Crystal record: WMnO4 (Cmcm)

This crystal was modelled from CrMnO4 (Cmcm) by replacing Cr by W.

Our DFT code relaxed the cell in r2SCAN, with our DFT code's soft PAW datasets, plane waves to 500 eV, Gaussian smearing of 0.02 eV. That geometry also served for the hybrid HSE06 (VASP).

Computing times, on virtual CPUs of a shared AMD EPYC server
Method | k-points | One run
r2SCAN (our DFT code) | 5×5×4 | 1.7 min on 1 CPU
r2SCAN (VASP) | 5×5×4 | not given
r2SCAN+rVV10 (our DFT code) | 5×5×4 | 76 s on 2 CPUs
mTASK (VASP) | 5×5×4 | not given
r2SCAN0 (VASP) | 3×3×2 | not given
HSE06 (VASP) | 3×3×2 | not given
PBEsol+DMFT (w2dynamics) | 8×8×6 | not given
One run is the wall time to compute the 12-atom cell from scratch, at fixed geometry with those k-points, plus any analysis of its bands, orbitals and charges, which differs between methods. DMFT's k-points and times are for primitive cells, which can have fewer atoms, and one run covers its bands and all the iterations of its loop.

Spin-orbit coupling is left out of the properties listed below, though the crystal holds W. The formation energy's elemental references include antiferromagnetic fcc Mn. Bulk WMnO4 (WMnO4) was computed with parallel spins. At its relaxed geometry under PBEsol, the lower of two antiparallel starts ends about 40 meV per magnetic atom lower, so the moment, gap and stability given are not the ground state's.

data_WMnO4
_symmetry_space_group_name_H-M 'Cmcm'
_symmetry_Int_Tables_number 63
_cell_length_a 5.868
_cell_length_b 8.752
_cell_length_c 6.605
_cell_angle_alpha 90
_cell_angle_beta 90
_cell_angle_gamma 90
loop_
_atom_site_label
_atom_site_fract_x
_atom_site_fract_y
_atom_site_fract_z
O1 0 0.2373 0.535
O2 0.2461 0.0268 0.25
W1 0 0.6444 0.25
Mn1 0 0 0

Method | Band gap (eV) | Formation energy (eV/atom) | Spin moment per atom (μB) | Volume per atom (Å³)
r2SCAN | 2.04 | −2.238 | 0.83 | 14.13
HSE06 | 3.74 | n/a | 0.83 | n/a

In r2SCAN the valence edge is mainly Mn d and O p; the conduction edge is mainly W d and Mn d. The machine-learned potential MACE-MPA-0 disagrees on the volume per atom, giving 15.80 Å³. PBEsol in our DFT code disagrees on the band gap, giving 0.84 eV. Dynamical mean-field theory (PBEsol+DMFT in w2dynamics; U = 6.8 eV and J = 0.76 eV on Mn d; a static U of 8 eV on O p) describes the paramagnet at 600 K. Such results depend on U and J, and a gap is typically 0.6 eV off. The paramagnet is an insulator, whose states are 60% Mn d just below the gap and 2% just above. It has a gap of about 3.4 eV and unscreened d moments of up to 4.8 μB.

A sample of this composition has been made, with a cell that fits P2/c (quoted by Xiao et al., 2016).

At 0 K, the machine-learned potential MACE-MPA-0 finds no imaginary vibration in a supercell of 48 atoms.